Relaxed structures from a DFT study of Ga on Zn's site in ZnO (P63mc)

They can include metastable forms and reference structures, such as a clean host or a free molecule. Learned potentials proposed many of the starting structures, and made any amorphous part.

A periodic cell (GaO36Zn35, charge +1), relaxed in r2SCAN:
72
Lattice="9.7064 0 0 4.8532 8.406 0 0 0 10.4233" pbc="T T T"
Zn 6.458 1.879 0
Ga 9.71 1.867 0.008
Zn 8.081 4.683 0.001
Zn 6.48 7.454 0
Zn 9.715 7.476 0.01
Zn 12.948 7.452 0
O 9.711 1.867 1.872
O 3.234 1.868 1.963
O 6.478 1.867 1.966
O 4.856 4.67 1.966
O 8.094 4.662 1.968
O 11.325 4.664 1.964
O 6.471 7.475 1.967
O 9.708 7.469 1.979
O 12.947 7.475 1.966
Zn 1.642 0.921 2.617
Zn 4.854 0.931 2.61
Zn 8.068 0.92 2.616
Zn 3.242 3.736 2.61
Zn 6.466 3.735 2.612
Zn 9.71 3.756 2.618
Zn 4.853 6.531 2.611
Zn 8.088 6.533 2.612
Zn 11.325 6.534 2.61
O 1.617 0.943 4.577
O 4.862 0.941 4.582
O 8.108 0.944 4.576
O 3.243 3.738 4.582
O 6.483 3.738 4.583
O 9.716 3.728 4.578
O 4.862 6.545 4.583
O 8.096 6.54 4.584
O 11.336 6.54 4.582
Zn 3.246 1.873 5.209
Zn 6.48 1.873 5.209
Zn 9.717 1.873 5.232
Zn 4.865 4.675 5.205
Zn 8.098 4.674 5.211
Zn 11.337 4.675 5.209
Zn 6.481 7.475 5.211
Zn 9.718 7.477 5.203
Zn 12.952 7.476 5.209
O 3.233 1.864 7.194
O 6.479 1.864 7.195
O 9.709 1.866 7.218
O 4.857 4.67 7.183
O 8.097 4.665 7.197
O 11.322 4.666 7.195
O 6.475 7.477 7.196
O 9.709 7.471 7.181
O 12.943 7.477 7.195
Zn 1.627 0.929 7.797
Zn 4.854 0.928 7.801
Zn 8.082 0.928 7.797
Zn 3.242 3.736 7.804
Zn 6.468 3.736 7.806
Zn 9.709 3.74 7.795
Zn 4.854 6.532 7.805
Zn 8.095 6.538 7.803
Zn 11.321 6.538 7.802
O 4.859 0.932 9.786
O 1.532 0.99 9.832
O 8.184 0.987 9.83
O 9.714 3.629 9.832
O 3.24 3.737 9.784
O 6.486 3.733 9.787
O 4.861 6.549 9.786
O 8.098 6.541 9.789
O 11.328 6.542 9.787
Zn 3.264 1.883 10.42
Zn 4.865 4.675 10.415
Zn 11.353 4.684 10.42

A periodic cell (GaO70Zn69, charge +1), relaxed in r2SCAN:
140
Lattice="9.7064 5.604 -5.2116 3.2355 11.208 5.2116 11.3242 -2.802 5.2116" pbc="T T T"
O 9.705 7.472 -3.338
O 8.099 4.676 -3.242
O 11.318 4.676 -3.243
Zn 6.473 3.734 -2.612
Zn 9.71 3.725 -2.598
Zn 8.067 6.526 -2.595
Zn 11.341 6.524 -2.596
O 1.53 0.981 -0.602
O 6.474 3.74 -0.638
O 9.711 3.74 -0.625
O 12.944 3.738 -0.629
O 16.193 3.737 -0.64
O 8.101 6.545 -0.639
O 11.32 6.547 -0.64
O 14.559 6.539 -0.641
O 9.712 9.333 -0.639
O 12.946 9.343 -0.638
O 11.324 12.142 -0.642
Zn 3.251 1.879 -0.006
Zn 6.471 1.872 -0.012
Zn 9.706 1.871 0.002
Zn 12.946 1.873 0.003
Zn 4.86 4.673 -0.01
Zn 8.092 4.672 0.001
Zn 11.33 4.676 0.004
Zn 14.564 4.673 -0.011
Zn 17.771 4.687 0.003
Zn 6.473 7.473 0
Zn 9.711 7.475 0.018
Zn 12.949 7.479 -0.002
Zn 16.173 7.476 -0.013
Zn 8.096 10.276 0.004
Zn 11.334 10.278 -0.001
Zn 14.565 10.277 -0.007
Zn 12.944 13.07 -0.013
O 4.845 -0.933 1.972
O 3.22 1.869 1.961
O 6.463 1.868 1.965
O 9.707 1.867 1.987
O 12.94 1.869 1.99
O 16.183 1.871 1.967
O 1.611 4.656 1.961
O 4.849 4.667 1.964
O 8.088 4.671 1.973
O 11.325 4.675 1.977
O 14.564 4.672 1.969
O 17.804 4.676 1.971
O 6.471 7.471 1.972
O 9.705 7.472 1.984
O 12.943 7.474 1.973
O 16.179 7.474 1.969
O 19.415 7.464 1.97
O 8.092 10.272 1.977
O 11.326 10.275 1.973
O 14.561 10.276 1.975
O 17.795 10.27 1.971
O 9.71 13.079 1.968
O 12.944 13.077 1.968
O 16.173 13.078 1.971
Zn 4.847 0.935 2.593
Zn 8.077 0.937 2.589
Zn 11.323 0.942 2.574
Zn 14.57 0.94 2.595
Zn 3.239 3.738 2.601
Zn 6.468 3.737 2.593
Zn 9.704 3.742 2.596
Zn 12.946 3.747 2.598
Zn 16.176 3.738 2.599
Zn 4.852 6.535 2.592
Zn 8.084 6.536 2.605
Zn 11.329 6.543 2.608
Zn 14.561 6.542 2.601
Zn 17.787 6.547 2.614
Zn 21.028 6.559 2.616
Zn 6.475 9.335 2.596
Zn 9.713 9.342 2.608
Zn 12.945 9.342 2.604
Zn 16.177 9.342 2.608
Zn 19.407 9.341 2.606
Zn 8.1 12.14 2.598
Zn 11.328 12.142 2.601
Zn 14.561 12.142 2.608
Zn 17.787 12.137 2.6
Zn 16.175 14.938 2.606
O 9.785 -1.823 4.612
O 11.321 0.835 4.61
O 8.096 0.932 4.572
O 14.555 0.931 4.573
O 6.474 3.736 4.57
O 9.715 3.724 4.576
O 12.935 3.724 4.577
O 16.182 3.736 4.574
O 4.854 6.54 4.57
O 8.087 6.537 4.58
O 11.328 6.539 4.586
O 14.562 6.537 4.582
O 17.8 6.54 4.587
O 3.237 9.346 4.571
O 9.709 9.343 4.586
O 12.948 9.344 4.587
O 16.181 9.34 4.592
O 19.416 9.341 4.583
O 6.464 9.353 4.576
O 8.075 12.142 4.577
O 11.324 12.145 4.582
O 14.561 12.145 4.592
O 17.794 12.142 4.583
O 21.038 12.156 4.571
Ga 11.32 -0.936 5.209
Zn 9.686 1.882 5.214
Zn 12.96 1.877 5.205
Zn 8.088 4.668 5.203
Zn 11.323 4.674 5.207
Zn 14.563 4.669 5.2
Zn 6.469 7.471 5.203
Zn 9.703 7.471 5.205
Zn 12.947 7.474 5.207
Zn 16.18 7.471 5.213
Zn 4.854 10.249 5.213
Zn 8.091 10.271 5.206
Zn 11.328 10.277 5.207
Zn 14.564 10.277 5.208
Zn 17.802 10.276 5.214
Zn 21.035 10.277 5.201
Zn 22.65 13.047 5.214
Zn 19.41 13.076 5.2
O 11.321 4.662 7.184
O 14.555 4.664 7.176
O 9.699 7.468 7.184
O 12.94 7.475 7.195
O 16.177 7.474 7.198
O 11.325 10.271 7.196
O 14.56 10.275 7.205
O 17.794 10.272 7.201
Zn 12.94 3.73 7.805
Zn 11.315 6.531 7.798
Zn 14.557 6.526 7.8
Zn 9.696 9.335 7.799
Zn 12.935 9.336 7.787
Zn 16.183 9.336 7.785

A periodic cell (GaO36Zn35, charge +1), relaxed in HSE06:
72
Lattice="9.7064 0 0 4.8532 8.406 0 0 0 10.4233" pbc="T T T"
Zn 3.264 1.886 0.005
Zn 6.456 1.887 0.004
Zn 8.072 4.684 0.004
Zn 11.356 4.683 0.005
Zn 6.477 7.447 0.003
Zn 12.952 7.446 0.004
Zn 9.713 7.474 0.009
O 9.708 1.867 1.859
O 3.234 1.867 1.971
O 6.48 1.866 1.97
O 4.857 4.67 1.969
O 8.095 4.665 1.969
O 11.325 4.665 1.971
O 6.473 7.475 1.969
O 9.71 7.471 1.979
O 12.947 7.475 1.97
Zn 1.639 0.921 2.612
Zn 4.856 0.932 2.611
Zn 8.072 0.921 2.615
Zn 3.243 3.737 2.61
Zn 6.469 3.737 2.61
Zn 9.709 3.756 2.612
Zn 4.856 6.532 2.611
Zn 8.092 6.536 2.61
Zn 11.327 6.536 2.611
O 1.618 0.941 4.573
O 4.861 0.94 4.586
O 8.103 0.94 4.576
O 3.24 3.737 4.585
O 6.481 3.737 4.585
O 9.715 3.73 4.574
O 4.861 6.544 4.585
O 8.093 6.538 4.585
O 11.335 6.539 4.586
Zn 3.244 1.872 5.209
Zn 6.479 1.872 5.21
Zn 9.714 1.87 5.215
Zn 4.862 4.673 5.202
Zn 8.096 4.673 5.208
Zn 11.334 4.673 5.209
Zn 6.479 7.475 5.209
Zn 9.714 7.475 5.202
Zn 12.951 7.474 5.21
O 3.233 1.863 7.198
O 6.481 1.862 7.199
O 9.71 1.867 7.198
O 4.857 4.67 7.183
O 8.1 4.666 7.197
O 11.321 4.666 7.198
O 6.476 7.479 7.198
O 9.71 7.471 7.183
O 12.945 7.479 7.199
Zn 1.621 0.932 7.79
Zn 4.856 0.928 7.803
Zn 8.091 0.932 7.792
Zn 3.243 3.737 7.805
Zn 6.47 3.737 7.805
Zn 9.71 3.735 7.79
Zn 4.857 6.532 7.805
Zn 8.096 6.539 7.802
Zn 11.323 6.539 7.803
O 4.86 0.934 9.792
O 1.543 0.982 9.831
O 8.179 0.983 9.833
O 9.713 3.645 9.831
O 3.238 3.735 9.787
O 6.481 3.736 9.788
O 4.861 6.544 9.788
O 8.097 6.54 9.791
O 11.329 6.54 9.792
Ga 9.716 1.872 10.412
Zn 4.86 4.673 10.417

A periodic cell (GaO36Zn35, net moment 1 μB), relaxed in HSE06:
72
Lattice="9.7064 0 0 4.8532 8.406 0 0 0 10.4233" pbc="T T T"
Zn 3.262 1.883 0.004
Zn 6.458 1.883 0.003
Zn 8.076 4.683 0.003
Zn 11.352 4.683 0.003
Zn 12.95 7.45 0.003
Zn 6.477 7.451 0.003
Zn 9.714 7.474 0.01
O 9.712 1.869 1.868
O 3.236 1.868 1.971
O 6.48 1.869 1.971
O 4.858 4.67 1.971
O 8.096 4.667 1.97
O 11.327 4.666 1.97
O 6.474 7.475 1.97
O 9.711 7.472 1.981
O 12.95 7.476 1.97
Zn 1.64 0.922 2.611
Zn 4.857 0.933 2.609
Zn 8.074 0.922 2.612
Zn 3.244 3.738 2.61
Zn 6.471 3.738 2.61
Zn 9.71 3.757 2.612
Zn 4.857 6.532 2.61
Zn 8.093 6.537 2.609
Zn 11.328 6.537 2.609
O 1.616 0.939 4.574
O 4.859 0.938 4.584
O 8.102 0.94 4.574
O 3.239 3.736 4.585
O 6.479 3.736 4.584
O 9.712 3.728 4.574
O 4.859 6.541 4.584
O 8.092 6.538 4.584
O 11.333 6.538 4.584
Zn 3.243 1.871 5.21
Zn 6.477 1.871 5.21
Zn 9.713 1.87 5.218
Zn 4.86 4.672 5.205
Zn 8.094 4.672 5.21
Zn 11.332 4.672 5.21
Zn 6.477 7.473 5.21
Zn 9.713 7.474 5.204
Zn 12.949 7.473 5.209
O 3.235 1.864 7.196
O 6.481 1.864 7.197
O 9.711 1.868 7.202
O 4.858 4.67 7.185
O 8.099 4.668 7.196
O 11.323 4.668 7.196
O 6.476 7.478 7.196
O 9.711 7.472 7.183
O 12.946 7.478 7.196
Zn 1.624 0.932 7.791
Zn 4.857 0.928 7.804
Zn 8.09 0.932 7.791
Zn 3.243 3.737 7.806
Zn 6.471 3.737 7.807
Zn 9.71 3.738 7.791
Zn 4.857 6.533 7.806
Zn 8.097 6.54 7.804
Zn 11.324 6.54 7.804
O 4.859 0.933 9.79
O 1.539 0.984 9.828
O 8.178 0.983 9.828
O 9.712 3.639 9.828
O 3.237 3.735 9.788
O 6.482 3.735 9.788
O 4.86 6.544 9.788
O 8.097 6.541 9.791
O 11.328 6.54 9.79
Ga 9.712 1.869 10.421
Zn 4.86 4.672 10.418

A periodic cell (GaO36Zn35, charge +1), relaxed in DD-RSH-CAM:
72
Lattice="9.7064 0 0 4.8532 8.406 0 0 0 10.4233" pbc="T T T"
Zn 3.261 1.887 0.005
Zn 6.46 1.888 0.003
Zn 8.072 4.68 0.003
Zn 11.355 4.68 0.005
Zn 6.474 7.449 0.003
Zn 12.955 7.449 0.004
Zn 9.713 7.474 0.007
O 9.708 1.866 1.843
O 3.233 1.866 1.972
O 6.48 1.866 1.97
O 4.857 4.67 1.97
O 8.095 4.665 1.97
O 11.325 4.665 1.972
O 6.473 7.475 1.97
O 9.711 7.472 1.979
O 12.947 7.476 1.97
Zn 1.637 0.922 2.607
Zn 4.856 0.932 2.611
Zn 8.074 0.922 2.611
Zn 3.243 3.737 2.61
Zn 6.47 3.737 2.61
Zn 9.709 3.754 2.607
Zn 4.856 6.532 2.61
Zn 8.092 6.537 2.61
Zn 11.327 6.537 2.611
O 1.619 0.941 4.571
O 4.861 0.94 4.588
O 8.102 0.939 4.574
O 3.24 3.737 4.586
O 6.481 3.737 4.586
O 9.715 3.73 4.572
O 4.861 6.544 4.587
O 8.093 6.538 4.586
O 11.334 6.539 4.587
Zn 3.243 1.872 5.208
Zn 6.479 1.872 5.209
Zn 9.714 1.87 5.208
Zn 4.861 4.673 5.202
Zn 8.096 4.672 5.207
Zn 11.333 4.672 5.208
Zn 6.479 7.475 5.207
Zn 9.713 7.474 5.202
Zn 12.951 7.473 5.209
O 3.231 1.861 7.2
O 6.482 1.861 7.2
O 9.71 1.867 7.193
O 4.857 4.669 7.185
O 8.101 4.665 7.199
O 11.319 4.666 7.2
O 6.476 7.48 7.199
O 9.71 7.471 7.186
O 12.944 7.481 7.2
Zn 1.618 0.934 7.79
Zn 4.856 0.929 7.804
Zn 8.095 0.935 7.793
Zn 3.243 3.737 7.805
Zn 6.471 3.737 7.805
Zn 9.709 3.731 7.79
Zn 4.857 6.533 7.805
Zn 8.095 6.538 7.803
Zn 11.324 6.539 7.804
O 4.86 0.936 9.796
O 1.534 0.987 9.835
O 8.19 0.99 9.839
O 9.713 3.634 9.835
O 3.238 3.735 9.79
O 6.481 3.737 9.79
O 4.861 6.544 9.79
O 8.096 6.539 9.795
O 11.331 6.54 9.796
Ga 9.717 1.873 10.409
Zn 4.86 4.672 10.416

A periodic cell (GaO36Zn35, net moment 1 μB), relaxed in DD-RSH-CAM:
72
Lattice="9.7064 0 0 4.8532 8.406 0 0 0 10.4233" pbc="T T T"
Zn 3.26 1.884 0.004
Zn 6.459 1.883 0.003
Zn 8.074 4.68 0.003
Zn 11.352 4.68 0.003
Zn 6.474 7.451 0.003
Zn 9.713 7.474 0.008
Zn 12.951 7.45 0.003
O 9.712 1.869 1.86
O 3.237 1.869 1.972
O 6.48 1.869 1.972
O 4.859 4.67 1.972
O 8.096 4.667 1.971
O 11.328 4.667 1.972
O 6.474 7.475 1.971
O 9.712 7.473 1.982
O 12.95 7.476 1.971
Zn 1.641 0.923 2.607
Zn 4.858 0.934 2.608
Zn 8.074 0.923 2.607
Zn 3.244 3.738 2.609
Zn 6.471 3.738 2.609
Zn 9.711 3.758 2.607
Zn 4.858 6.533 2.609
Zn 8.094 6.538 2.608
Zn 11.329 6.538 2.608
O 1.615 0.939 4.572
O 4.859 0.938 4.585
O 8.102 0.939 4.572
O 3.239 3.735 4.586
O 6.479 3.736 4.586
O 9.712 3.728 4.572
O 4.859 6.541 4.586
O 8.092 6.537 4.585
O 11.332 6.537 4.585
Zn 3.242 1.87 5.208
Zn 6.477 1.87 5.209
Zn 9.713 1.869 5.215
Zn 4.859 4.671 5.205
Zn 8.094 4.671 5.208
Zn 11.331 4.671 5.208
Zn 6.477 7.473 5.208
Zn 9.713 7.473 5.204
Zn 12.949 7.473 5.208
O 3.234 1.864 7.198
O 6.482 1.864 7.198
O 9.712 1.868 7.199
O 4.858 4.67 7.187
O 8.1 4.668 7.198
O 11.323 4.667 7.198
O 6.477 7.479 7.198
O 9.712 7.472 7.186
O 12.947 7.479 7.197
Zn 1.622 0.934 7.79
Zn 4.858 0.93 7.804
Zn 8.093 0.934 7.79
Zn 3.243 3.737 7.806
Zn 6.472 3.738 7.806
Zn 9.711 3.736 7.79
Zn 4.858 6.534 7.806
Zn 8.097 6.54 7.804
Zn 11.325 6.54 7.804
O 4.859 0.933 9.793
O 1.532 0.987 9.832
O 8.184 0.986 9.832
O 9.712 3.632 9.832
O 3.237 3.735 9.789
O 6.481 3.735 9.79
O 4.859 6.543 9.789
O 8.096 6.54 9.793
O 11.328 6.54 9.793
Ga 9.712 1.869 10.42
Zn 4.86 4.671 10.418
